Crystal record: Mo2CoNiSi2 (F-43m)

Mo2CoNiSi2 was built from Mo2RuNiSi2 (R3m; itself made from NiSi2 by substitution) by rearranging the Ni and Ru atoms into a pattern of space group F-43m, then replacing Ru by Co.

Method
Structure relaxed by r2SCAN in the program VASP. Relaxed separately: PBEsol (VASP) and the machine-learned potential PET-OMat-S.

Computing times, on virtual CPUs of a shared Intel Xeon server
Method | k-points | One run
r2SCAN (VASP) | 5×5×5 | 3 min on 12 CPUs
PBEsol (VASP) | 5×5×5 | 2.2 min on 4 CPUs
PET-OMat-S | n/a | under 1 s on 1 CPU
One run is the wall time to compute the 24-atom cell from scratch, at fixed geometry with those k-points, plus any analysis of its bands, orbitals and charges, which differs between methods.

The properties listed below are for a state with no moment on Co or Ni. The density of states is a broadened average over interpolated bands, and can be 20% or more from the value at the Fermi level itself.

Structure
data_Mo2CoNiSi2
_symmetry_space_group_name_H-M 'F-43m'
_symmetry_Int_Tables_number 216
_cell_length_a 11.061
_cell_length_b 11.061
_cell_length_c 11.061
_cell_angle_alpha 90
_cell_angle_beta 90
_cell_angle_gamma 90
loop_
_atom_site_label
_atom_site_fract_x
_atom_site_fract_y
_atom_site_fract_z
Si1 0.0047 0.25 0.25
Si2 0 0 0.5
Si3 0 0 0
Ni1 0.1194 0.1194 0.1194
Co1 0.1282 0.1282 0.6282
Mo1 0 0 0.2564
Mo2 0.25 0.25 0.25
Mo3 0.25 0.25 0.75

Properties
Method | Formation energy (eV/atom) | Volume per atom (Å³) | Bulk modulus (GPa) | Density of states within 0.4 eV of E_F (states/eV per atom)
r2SCAN | −0.056 | 14.09 | n/a | 1.14
PBEsol | −0.131 | 13.94 | n/a | 1.18
PET-OMat-S | −0.080 | 14.37 | 177 | n/a

It has no band gap in r2SCAN, and the states at the Fermi level are mainly Mo d.

Stability
At 0 K, PET-OMat-S finds no imaginary vibration at the zone centre.